Relaxed structures: HfZr2TiO8

Hydrostatic pressure was applied to HfZr2TiO8. The atoms and the lattice relaxed at each pressure.

HfZr2TiO8 (Amm2), at 4 GPa, relaxed in PBE (VASP):
{"group": "Amm2", "cell": {"a": 3.547, "b": 7.077, "c": 10.412}, "sites": [["Hf", "2b", 0.5, 0, 0.4991], ["O", "2a", 0, 0, 0.1538], ["O", "2a", 0, 0, 0.4019], ["O", "2a", 0, 0, 0.65], ["O", "2a", 0, 0, 0.9155], ["O", "4e", 0.5, 0.2403, 0.0912], ["O", "4e", 0.5, 0.2469, 0.8477], ["Ti", "2b", 0.5, 0, 0.0015], ["Zr", "4d", 0, 0.2472, 0.2502]]}

HfZr2TiO8 (Amm2), at 8 GPa, relaxed in PBE (VASP):
{"group": "Amm2", "cell": {"a": 3.528, "b": 7.043, "c": 10.297}, "sites": [["Hf", "2b", 0.5, 0, 0.4992], ["O", "2a", 0, 0, 0.1512], ["O", "2a", 0, 0, 0.3998], ["O", "2a", 0, 0, 0.6482], ["O", "2a", 0, 0, 0.9134], ["O", "4e", 0.5, 0.2407, 0.0934], ["O", "4e", 0.5, 0.246, 0.8499], ["Ti", "2b", 0.5, 0, 0.0014], ["Zr", "4d", 0, 0.2473, 0.2501]]}

HfZr2TiO8 (Amm2), at 12 GPa, relaxed in PBE (VASP):
{"group": "Amm2", "cell": {"a": 3.511, "b": 7.011, "c": 10.2}, "sites": [["Hf", "2b", 0.5, 0, 0.4994], ["O", "2a", 0, 0, 0.1489], ["O", "2a", 0, 0, 0.3979], ["O", "2a", 0, 0, 0.6466], ["O", "2a", 0, 0, 0.9114], ["O", "4e", 0.5, 0.2409, 0.0954], ["O", "4e", 0.5, 0.2452, 0.8519], ["Ti", "2b", 0.5, 0, 0.0012], ["Zr", "4d", 0, 0.2474, 0.25]]}

HfZr2TiO8 (Amm2), at 16 GPa, relaxed in PBE (VASP):
{"group": "Amm2", "cell": {"a": 3.495, "b": 6.98, "c": 10.116}, "sites": [["Hf", "2b", 0.5, 0, 0.4995], ["O", "2a", 0, 0, 0.1469], ["O", "2a", 0, 0, 0.3963], ["O", "2a", 0, 0, 0.6452], ["O", "2a", 0, 0, 0.9097], ["O", "4e", 0.5, 0.2411, 0.0971], ["O", "4e", 0.5, 0.2445, 0.8536], ["Ti", "2b", 0.5, 0, 0.001], ["Zr", "4d", 0, 0.2475, 0.25]]}
